Relaxed structures: CsTe4

One point defect at a time was put into CsTe4: Te vacancy (site 2 of 4); Cs vacancy; Te interstitial. The perfect cell has 40 atoms. Its lattice was held, and the atoms relaxed.

A neutral Te vacancy (site 2 of 4) in CsTe4 (P21/c), 40-atom cell, relaxed in r2SCAN:
39
Lattice="-8.0463 7.3436 -0.026 -8.0463 -7.3436 -0.026 6.8547 0 14.4203" pbc="T T T"
Te -1.159 -0.851 0.216
Te -9.113 -0.844 0.467
Te -12.574 -2.307 0.96
Te -4.494 -2.286 1.026
Te -13.297 0.344 1.723
Te -5.162 0.378 1.791
Cs -9.5 -4.631 1.966
Cs -9.389 2.795 2.08
Te -5.572 -3.822 3.038
Te -5.551 3.548 3.067
Te -11.197 -0.113 4.009
Te -3.115 -0.118 4.165
Cs -7.291 -0.818 5.003
Cs 0.918 -0.903 5.349
Te -3.479 -3.314 5.363
Te -3.489 4.123 5.36
Te -4.124 -5.969 6.154
Te -4.143 1.463 6.181
Te -7.595 -4.404 6.697
Te -7.495 2.993 6.858
Te -1.683 -2.874 7.647
Te -1.649 4.51 7.63
Te -5.027 -1.475 8.17
Te -5.741 -4.075 8.94
Te -5.663 3.648 9.137
Te 2.31 -0.899 9.244
Cs -9.898 0.856 9.245
Cs -1.731 0.798 9.3
Te -5.974 0.14 10.169
Te -3.661 -3.61 11.235
Te -3.514 3.634 11.391
Cs 0.2 -2.701 12.225
Cs 0.264 4.594 12.166
Te 3.986 -0.61 12.351
Te -4.059 -0.482 12.545
Te 3.204 2.076 13.114
Te -4.767 2.161 13.363
Te -8.244 0.77 13.81
Te -0.181 0.775 13.964

A neutral Te vacancy (site 2 of 4) in CsTe4 (P21/c), 40-atom cell, relaxed in PBEsol:
39
Lattice="-7.8688 7.2141 -0.1346 -7.8688 -7.2141 -0.1346 6.8996 0 13.9614" pbc="T T T"
Te -1.213 -0.863 0.268
Te -8.941 -0.842 0.376
Te -12.179 -2.313 0.62
Te -4.301 -2.266 0.8
Te -12.983 0.332 1.451
Te -5.012 0.417 1.623
Cs -9.259 -4.567 1.797
Cs -9.111 2.748 1.875
Te -5.392 -3.797 2.847
Te -5.348 3.432 2.884
Te -10.913 -0.166 3.753
Te -3.028 -0.179 3.94
Cs -7.09 -0.81 4.696
Te -3.36 -3.224 5.099
Cs 0.94 -0.895 5.106
Te -3.341 4.151 5.126
Te -4.072 -5.864 6.025
Te -4.058 1.423 5.992
Te -7.303 -4.323 6.29
Te -7.187 2.897 6.425
Te -1.537 -2.789 7.369
Te -1.533 4.465 7.397
Te -4.708 -1.364 7.644
Te -5.461 -3.974 8.514
Te -5.357 3.438 8.698
Cs -9.498 0.875 8.768
Te 2.589 -0.926 8.872
Cs -1.562 0.814 8.915
Te -5.693 0.235 9.695
Te -3.42 -3.478 10.747
Te -3.296 3.586 10.945
Cs 0.379 4.536 11.696
Cs 0.341 -2.66 11.755
Te 4.003 -0.655 11.857
Te -3.815 -0.507 12.018
Te 3.238 2.07 12.758
Te -4.598 2.125 12.944
Te -7.874 0.761 13.145
Te 0.032 0.791 13.345

A neutral Cs vacancy in CsTe4 (P21/c), 40-atom cell, relaxed in r2SCAN:
39
Lattice="-8.0463 7.3436 -0.026 -8.0463 -7.3436 -0.026 6.8547 0 14.4203" pbc="T T T"
Te -9.157 -0.843 0.449
Te -1.114 -0.761 0.472
Te -12.565 -2.264 0.908
Te -4.466 -2.254 1.028
Te -13.315 0.367 1.716
Te -5.255 0.405 1.776
Cs -9.452 -4.57 2.073
Cs -9.387 2.788 2.065
Te -5.507 3.551 3
Te -5.501 -3.792 3.059
Te -11.211 -0.166 4.145
Te -3.148 -0.17 4.181
Cs -7.287 -0.888 5.058
Cs 0.767 -0.927 5.109
Te -3.42 4.106 5.347
Te -3.419 -3.261 5.38
Te -4.203 -5.937 6.192
Te -4.196 1.423 6.169
Te -7.543 -4.461 6.707
Te -7.549 2.819 6.712
Te -1.623 4.479 7.608
Te -1.588 -2.91 7.654
Te -4.945 -1.403 8.198
Te -4.992 5.915 8.225
Te -5.758 -4.058 9.026
Te -5.729 3.214 9.088
Cs -9.924 0.821 9.338
Cs -1.875 0.992 9.36
Te -6.032 0.159 10.19
Te 1.987 0.204 10.192
Te -3.715 -3.564 11.327
Te -3.761 3.793 11.354
Cs 0.169 -2.725 12.253
Te -4.044 -0.424 12.541
Te 3.994 -0.333 12.646
Te -4.829 2.222 13.336
Te 3.133 2.292 13.328
Te -8.222 0.792 13.911
Te -0.206 0.794 13.984

A neutral Cs vacancy in CsTe4 (P21/c), 40-atom cell, relaxed in PBEsol:
39
Lattice="-7.8688 7.2141 -0.1346 -7.8688 -7.2141 -0.1346 6.8996 0 13.9614" pbc="T T T"
Te -8.956 -0.847 0.371
Te -1.068 -0.791 0.483
Te -12.141 -2.234 0.616
Te -4.242 -2.225 0.824
Te -12.945 0.415 1.483
Te -5.079 0.446 1.632
Cs -9.179 -4.508 1.845
Cs -9.11 2.741 1.842
Te -5.337 3.451 2.821
Te -5.332 -3.768 2.867
Te -10.908 -0.171 3.809
Te -3.026 -0.185 3.933
Cs -7.084 -0.89 4.761
Cs 0.792 -0.91 4.917
Te -3.307 -3.155 5.122
Te -3.309 4.079 5.099
Te -4.131 -5.835 5.997
Te -4.121 1.382 5.957
Te -7.278 -4.405 6.298
Te -7.275 2.759 6.296
Te -1.494 -2.829 7.399
Te -1.53 4.42 7.366
Te -4.656 -1.363 7.735
Te -4.695 5.834 7.754
Te -5.5 -4.035 8.6
Te -5.475 3.114 8.642
Cs -9.571 0.828 8.843
Cs -1.708 0.966 8.98
Te -5.787 0.175 9.762
Te 2.074 0.218 9.877
Te -3.486 -3.465 10.836
Te -3.52 3.776 10.855
Cs 0.308 -2.691 11.799
Te -3.8 -0.458 12.027
Te 4.06 -0.394 12.217
Te -4.622 2.211 12.865
Te 3.153 2.256 12.963
Te -7.797 0.791 13.192
Te 0.028 0.805 13.366

A neutral Te interstitial in CsTe4 (P21/c), 40-atom cell, relaxed in r2SCAN:
41
Lattice="-8.0463 7.3436 -0.026 -8.0463 -7.3436 -0.026 6.8547 0 14.4203" pbc="T T T"
Te -9.081 -0.806 0.445
Te -1.075 -0.838 0.456
Te -12.453 -2.236 0.918
Te -4.466 -2.366 1.05
Te -5.116 0.355 1.743
Te -13.262 0.395 1.778
Cs -9.387 -4.577 2.074
Cs -9.404 2.759 2.126
Te -5.335 3.353 2.884
Te -5.575 -3.867 3.083
Te -11.231 -0.145 4.099
Te -3.255 -0.167 4.216
Cs -7.421 -0.658 4.742
Cs -7.019 5.845 4.921
Te -3.522 4.06 5.42
Te -3.505 -3.342 5.475
Te -0.651 1.481 5.55
Te -4.447 1.424 6.126
Te -4.192 -6.002 6.213
Te -7.463 -3.782 6.727
Te -7.703 2.706 6.881
Te -1.701 -2.921 7.734
Te -1.816 4.725 7.723
Te -5.085 -1.415 8.284
Te -5.121 5.876 8.265
Cs -1.947 0.948 9.142
Te -5.804 3.219 9.09
Te -5.668 -4.064 9.209
Cs -10.058 0.87 9.414
Te -6.161 0.096 10.324
Te 1.858 0.106 10.3
Te -3.665 -3.621 11.417
Te -3.733 3.748 11.371
Cs 0.168 -2.782 12.308
Cs 0.107 4.529 12.308
Te 3.934 -0.466 12.638
Te -4.073 -0.398 12.596
Te -4.792 2.216 13.412
Te 3.24 2.194 13.432
Te -8.224 0.769 13.899
Te -0.135 0.784 13.921

A neutral Te interstitial in CsTe4 (P21/c), 40-atom cell, relaxed in PBEsol:
41
Lattice="-7.8688 7.2141 -0.1346 -7.8688 -7.2141 -0.1346 6.8996 0 13.9614" pbc="T T T"
Te -8.929 -0.811 0.35
Te -1.078 -0.84 0.488
Te -12.108 -2.221 0.641
Te -4.257 -2.335 0.843
Te -12.929 0.435 1.535
Te -4.977 0.382 1.596
Cs -9.102 -4.451 1.782
Cs -9.147 2.694 1.923
Te -5.164 3.251 2.77
Te -5.372 -3.826 2.917
Te -10.96 -0.181 3.826
Te -3.117 -0.192 3.987
Cs -7.242 -0.68 4.502
Cs -6.799 5.783 4.641
Te -3.337 -3.222 5.231
Te -0.733 1.426 5.247
Te -3.365 4.033 5.179
Te -4.352 1.369 5.955
Te -4.127 -5.879 6.061
Te -7.153 -3.803 6.321
Te -7.394 2.655 6.454
Te -1.566 -2.813 7.485
Te -1.643 4.67 7.456
Te -4.798 -1.393 7.726
Te -4.771 5.79 7.772
Te -5.52 3.118 8.659
Te -5.394 -4.057 8.755
Cs -1.775 0.946 8.797
Cs -9.675 0.882 8.925
Te -5.885 0.108 9.815
Te 1.97 0.136 9.952
Te -3.401 -3.505 10.913
Te -3.502 3.718 10.883
Cs 0.318 -2.73 11.839
Cs 0.256 4.451 11.835
Te -3.84 -0.449 12.033
Te 3.994 -0.495 12.205
Te -4.599 2.17 12.937
Te 3.273 2.182 13.048
Te -7.815 0.763 13.199
Te 0.069 0.785 13.332
